Relaxed structures: In3Ga2Al2As7

One point defect at a time was put into In3Ga2Al2As7: As-on-Al antisite (site 1 of 2); In-on-Ga antisite (site 2 of 2); Ga interstitial. The perfect cell has 28 atoms. Its lattice was held, and the atoms relaxed.

In3Ga2Al2As7 (P1), relaxed in r2SCAN:
28
Lattice="0 -8.2691 0 9.0396 -2.0673 -0.0144 5.2184 2.0673 9.3923" pbc="T T T"
As 4.74 -8.269 1.021
As 4.74 -4.134 1.021
Al 3.375 -6.202 1.272
Al 3.375 -2.067 1.272
As 7.921 -6.201 2.361
As 7.921 -2.066 2.361
Ga 6.593 -8.268 2.672
Ga 6.593 -4.134 2.672
As 2.428 -6.202 3.529
As 2.428 -2.068 3.529
In 9.955 -6.203 4.02
In 9.955 -2.068 4.02
As 5.87 -4.136 5.034
As 5.87 -0.001 5.034
In 4.301 -6.203 5.361
In 4.301 -2.069 5.361
As 9.02 -6.201 6.486
As 9.02 -2.066 6.486
Al 7.671 -4.134 6.719
Al 7.671 0.001 6.719
As 12.202 -8.268 7.723
As 12.202 -4.133 7.723
Ga 10.878 -6.201 8.109
Ga 10.878 -2.066 8.109
As 6.775 -4.136 9.005
As 6.775 -0.001 9.005
In 14.248 -4.136 9.374
In 14.248 -0.002 9.374

In3Ga2Al2As7 (P1), relaxed in PBEsol:
28
Lattice="0 -8.2577 0 9.0107 -2.0644 -0.0101 5.2063 2.0644 9.3749" pbc="T T T"
As 4.728 -8.257 1.021
As 4.728 -4.129 1.021
Al 3.364 -6.193 1.269
Al 3.364 -2.065 1.269
As 7.898 -6.192 2.362
As 7.898 -2.063 2.362
Ga 6.574 -8.257 2.669
Ga 6.574 -4.128 2.669
As 2.42 -6.194 3.527
As 2.42 -2.065 3.527
In 9.925 -6.194 4.018
In 9.925 -2.065 4.018
As 5.85 -4.13 5.023
As 5.85 -0.001 5.023
In 4.288 -6.195 5.352
In 4.288 -2.066 5.352
As 8.998 -6.191 6.477
As 8.998 -2.062 6.477
Al 7.65 -4.127 6.705
Al 7.65 0.001 6.705
As 12.17 -8.256 7.713
As 12.17 -4.127 7.713
Ga 10.852 -6.192 8.097
Ga 10.852 -2.063 8.097
As 6.751 -4.131 8.989
As 6.751 -0.002 8.989
In 14.207 -4.131 9.363
In 14.207 -0.002 9.363

In3Ga2Al2As7 (P1), relaxed in r2SCAN+rVV10:
28
Lattice="0 -8.239 0 9.0067 -2.0598 -0.0146 5.1992 2.0598 9.3594" pbc="T T T"
As 4.725 -8.239 1.017
As 4.725 -4.119 1.017
Al 3.363 -6.179 1.265
Al 3.363 -2.06 1.265
As 7.891 -6.179 2.354
As 7.891 -2.059 2.354
Ga 6.569 -8.239 2.663
Ga 6.569 -4.12 2.663
As 2.419 -6.179 3.515
As 2.419 -2.06 3.515
In 9.918 -6.18 4.008
In 9.918 -2.06 4.008
As 5.849 -4.12 5.016
As 5.849 -0.001 5.016
In 4.283 -6.18 5.342
In 4.283 -2.061 5.342
As 8.99 -6.178 6.465
As 8.99 -2.059 6.465
Al 7.644 -4.119 6.693
Al 7.644 0.001 6.693
As 12.158 -8.238 7.695
As 12.158 -4.118 7.695
Ga 10.841 -6.179 8.082
Ga 10.841 -2.059 8.082
As 6.749 -4.12 8.972
As 6.749 -0.001 8.972
In 14.195 -4.121 9.343
In 14.195 -0.001 9.343

A neutral As-on-Al antisite (site 1 of 2) in In3Ga2Al2As7 (P1), 28-atom cell, relaxed in r2SCAN:
28
Lattice="0 -8.2691 0 9.0396 -2.0673 -0.0144 5.2184 2.0673 9.3923" pbc="T T T"
In 9.014 -10.318 0
In 9.05 -6.219 0.01
As 4.738 -8.262 0.993
As 4.746 -4.14 1.022
Al 3.377 -6.204 1.272
Al 3.414 -2.064 1.29
As 7.892 -6.204 2.362
As 7.901 -2.06 2.376
Ga 6.564 -8.266 2.644
Ga 6.586 -4.133 2.679
As 2.398 -6.19 3.512
As 2.425 -2.076 3.512
In 9.934 -6.19 3.983
In 9.961 -2.076 4
As 5.752 0.001 4.944
As 5.866 -4.138 5.039
In 4.261 -6.18 5.347
In 4.268 -2.092 5.359
As 9.105 -6.098 6.471
As 9.109 -2.177 6.485
Al 7.662 -4.138 6.724
As 7.676 0.001 6.718
As 12.203 -8.269 7.724
As 12.249 -4.138 7.745
Ga 10.911 -6.186 8.115
Ga 10.919 -2.087 8.133
As 6.785 -4.143 9.009
As 6.757 0.009 9.12

A neutral As-on-Al antisite (site 1 of 2) in In3Ga2Al2As7 (P1), 28-atom cell, relaxed in PBEsol:
28
Lattice="0 -8.2577 0 9.0107 -2.0644 -0.0101 5.2063 2.0644 9.3749" pbc="T T T"
In 8.984 -10.309 -0.002
In 9.016 -6.213 0.009
As 4.728 -8.246 1.002
As 4.731 -4.137 1.022
Al 3.362 -6.193 1.275
Al 3.408 -2.061 1.28
As 7.877 -6.195 2.362
As 7.881 -2.064 2.37
Ga 6.56 -8.258 2.644
Ga 6.567 -4.131 2.671
As 2.395 -6.183 3.519
As 2.414 -2.063 3.503
In 9.911 -6.177 3.985
In 9.924 -2.066 3.997
As 5.843 -4.135 5.022
As 5.755 -0.008 4.953
In 4.256 -6.177 5.345
In 4.255 -2.094 5.348
As 9.077 -6.085 6.465
As 9.07 -2.168 6.475
Al 7.625 -4.13 6.713
As 7.664 0.003 6.702
As 12.166 -8.257 7.714
As 12.206 -4.128 7.728
Ga 10.884 -6.176 8.11
Ga 10.883 -2.078 8.122
As 6.758 -4.14 8.998
As 6.741 0.003 9.082

A neutral As-on-Al antisite (site 1 of 2) in In3Ga2Al2As7 (P1), 28-atom cell, relaxed in r2SCAN+rVV10:
28
Lattice="0 -8.239 0 9.0067 -2.0598 -0.0146 5.1992 2.0598 9.3594" pbc="T T T"
In 8.98 -10.28 0
In 9.019 -6.197 0.011
As 4.723 -8.232 0.989
As 4.73 -4.125 1.018
Al 3.366 -6.181 1.267
Al 3.403 -2.057 1.282
As 7.86 -6.181 2.353
As 7.872 -2.052 2.369
Ga 6.54 -8.237 2.636
Ga 6.561 -4.117 2.668
As 2.388 -6.168 3.499
As 2.414 -2.071 3.497
In 9.894 -6.169 3.97
In 9.924 -2.069 3.989
As 5.731 0.001 4.928
As 5.845 -4.121 5.019
In 4.244 -6.156 5.329
In 4.249 -2.085 5.34
As 9.074 -6.075 6.45
As 9.078 -2.168 6.465
Al 7.632 -4.122 6.699
As 7.65 0.002 6.691
As 12.158 -8.24 7.697
As 12.205 -4.123 7.717
Ga 10.875 -6.165 8.089
Ga 10.882 -2.08 8.107
As 6.759 -4.129 8.978
As 6.732 0.01 9.084

A neutral In-on-Ga antisite (site 2 of 2) in In3Ga2Al2As7 (P1), 28-atom cell, relaxed in r2SCAN:
28
Lattice="0 -8.2691 0 9.0396 -2.0673 -0.0144 5.2184 2.0673 9.3923" pbc="T T T"
As 4.63 -8.265 0.941
As 4.74 -4.138 1.021
Al 3.339 -6.184 1.254
Al 3.36 -2.084 1.275
As 8.001 -6.107 2.339
As 8.002 -2.161 2.343
In 6.586 -8.268 2.683
Ga 6.601 -4.136 2.662
As 2.428 -6.203 3.525
As 2.486 -2.066 3.552
In 9.993 -6.179 4.018
In 9.993 -2.09 4.032
As 5.88 -4.144 5.025
As 5.824 0.008 5.183
In 4.275 -6.179 5.384
In 4.314 -2.092 5.408
As 9.018 -6.198 6.457
As 9.021 -2.069 6.478
Al 7.673 -4.136 6.709
Al 7.693 0.003 6.744
As 12.181 -8.259 7.74
As 12.17 -4.143 7.734
Ga 10.846 -6.202 8.092
Ga 10.866 -2.066 8.107
As 6.75 -4.125 8.984
As 6.788 -0.014 9.005
In 5.2 -2.053 9.35
In 5.225 2.049 9.359

A neutral In-on-Ga antisite (site 2 of 2) in In3Ga2Al2As7 (P1), 28-atom cell, relaxed in PBEsol:
28
Lattice="0 -8.2577 0 9.0107 -2.0644 -0.0101 5.2063 2.0644 9.3749" pbc="T T T"
As 4.615 -8.253 0.943
As 4.728 -4.132 1.02
Al 3.327 -6.174 1.252
Al 3.349 -2.083 1.273
As 7.977 -6.1 2.339
As 7.978 -2.156 2.343
In 6.565 -8.256 2.681
Ga 6.581 -4.13 2.659
As 2.419 -6.194 3.523
As 2.479 -2.063 3.551
In 9.964 -6.17 4.015
In 9.962 -2.088 4.029
As 5.861 -4.14 5.014
As 5.803 0.009 5.172
In 4.261 -6.169 5.374
In 4.304 -2.091 5.4
As 8.998 -6.188 6.447
As 8.999 -2.066 6.468
Al 7.652 -4.13 6.696
Al 7.675 0.004 6.729
As 12.149 -8.247 7.73
As 12.136 -4.137 7.723
Ga 10.82 -6.194 8.082
Ga 10.84 -2.062 8.095
As 6.726 -4.119 8.968
As 6.765 -0.015 8.987
In 5.185 -2.051 9.332
In 5.213 2.046 9.342

A neutral In-on-Ga antisite (site 2 of 2) in In3Ga2Al2As7 (P1), 28-atom cell, relaxed in r2SCAN+rVV10:
28
Lattice="0 -8.239 0 9.0067 -2.0598 -0.0146 5.1992 2.0598 9.3594" pbc="T T T"
As 4.613 -8.235 0.937
As 4.724 -4.123 1.017
Al 3.326 -6.161 1.248
Al 3.348 -2.078 1.269
As 7.971 -6.084 2.332
As 7.972 -2.154 2.336
In 6.56 -8.238 2.675
Ga 6.575 -4.121 2.653
As 2.418 -6.18 3.511
As 2.478 -2.058 3.539
In 9.957 -6.156 4.005
In 9.956 -2.083 4.02
As 5.859 -4.129 5.006
As 5.801 0.009 5.166
In 4.257 -6.155 5.364
In 4.297 -2.086 5.39
As 8.988 -6.175 6.435
As 8.991 -2.062 6.457
Al 7.646 -4.121 6.684
Al 7.668 0.003 6.719
As 12.137 -8.228 7.712
As 12.124 -4.128 7.706
Ga 10.808 -6.18 8.065
Ga 10.83 -2.057 8.08
As 6.723 -4.109 8.95
As 6.762 -0.014 8.972
In 5.179 -2.046 9.317
In 5.205 2.041 9.327

A neutral Ga interstitial in In3Ga2Al2As7 (P1), 28-atom cell, relaxed in r2SCAN:
29
Lattice="0 -8.2691 0 9.0396 -2.0673 -0.0144 5.2184 2.0673 9.3923" pbc="T T T"
In 0.035 -8.201 0.048
In 9.061 -6.269 0.047
As 4.718 -8.264 1.045
As 4.762 -4.139 1.038
Al 3.401 -6.189 1.28
Al 3.445 -2.078 1.348
As 7.928 -6.208 2.372
As 7.937 -2.062 2.362
Ga 6.622 -8.268 2.594
Ga 6.635 -4.131 2.633
As 2.405 -6.192 3.506
As 2.382 -2.073 3.533
In 9.937 -6.211 4.037
In 9.952 -2.052 4.039
As 5.92 -4.122 4.99
As 5.864 -0.017 4.955
In 4.295 -6.125 5.289
In 4.262 -2.15 5.313
As 8.954 -6.209 6.467
As 9.021 -2.06 6.494
Al 7.688 -4.118 6.693
Al 7.653 -0.016 6.715
Ga 4.683 -0.013 7.397
As 12.174 -8.177 7.73
As 12.151 -4.224 7.754
Ga 10.749 -6.205 8.127
Ga 10.879 -2.059 8.123
As 6.84 -4.126 8.984
As 6.85 -0.008 9.072

A neutral Ga interstitial in In3Ga2Al2As7 (P1), 28-atom cell, relaxed in PBEsol:
29
Lattice="0 -8.2577 0 9.0107 -2.0644 -0.0101 5.2063 2.0644 9.3749" pbc="T T T"
In 0.036 -8.192 0.043
In 9.028 -6.26 0.052
As 4.752 -4.134 1.035
As 4.702 -8.252 1.052
Al 3.39 -6.176 1.276
Al 3.438 -2.079 1.353
As 7.906 -6.2 2.379
As 7.918 -2.059 2.361
Ga 6.611 -8.258 2.582
Ga 6.618 -4.124 2.627
As 2.399 -6.184 3.504
As 2.365 -2.071 3.533
In 9.909 -6.207 4.041
In 9.922 -2.045 4.038
As 5.844 -0.022 4.934
As 5.9 -4.113 4.976
In 4.29 -6.12 5.279
In 4.245 -2.147 5.306
As 8.928 -6.201 6.462
As 8.997 -2.054 6.485
Al 7.666 -4.109 6.677
Al 7.625 -0.018 6.701
Ga 4.684 -0.014 7.376
As 12.143 -8.165 7.715
As 12.116 -4.214 7.745
Ga 10.714 -6.196 8.123
Ga 10.851 -2.052 8.109
As 6.817 -4.119 8.965
As 6.828 -0.012 9.061

A neutral Ga interstitial in In3Ga2Al2As7 (P1), 28-atom cell, relaxed in r2SCAN+rVV10:
29
Lattice="0 -8.239 0 9.0067 -2.0598 -0.0146 5.1992 2.0598 9.3594" pbc="T T T"
In 0.036 -8.172 0.043
In 9.026 -6.244 0.044
As 4.702 -8.233 1.048
As 4.75 -4.125 1.031
Al 3.389 -6.164 1.273
Al 3.438 -2.072 1.346
As 7.901 -6.184 2.365
As 7.911 -2.055 2.351
Ga 6.604 -8.237 2.581
Ga 6.611 -4.116 2.623
As 2.396 -6.169 3.492
As 2.37 -2.066 3.522
In 9.901 -6.191 4.028
In 9.916 -2.043 4.026
As 5.841 -0.02 4.928
As 5.899 -4.106 4.972
In 4.28 -6.105 5.271
In 4.241 -2.144 5.298
As 8.917 -6.189 6.445
As 8.994 -2.051 6.473
Al 7.661 -4.101 6.667
Al 7.62 -0.02 6.69
Ga 4.663 -0.015 7.371
As 12.128 -8.139 7.701
As 12.101 -4.217 7.728
Ga 10.698 -6.183 8.104
Ga 10.847 -2.05 8.093
As 6.814 -4.109 8.95
As 6.828 -0.007 9.045
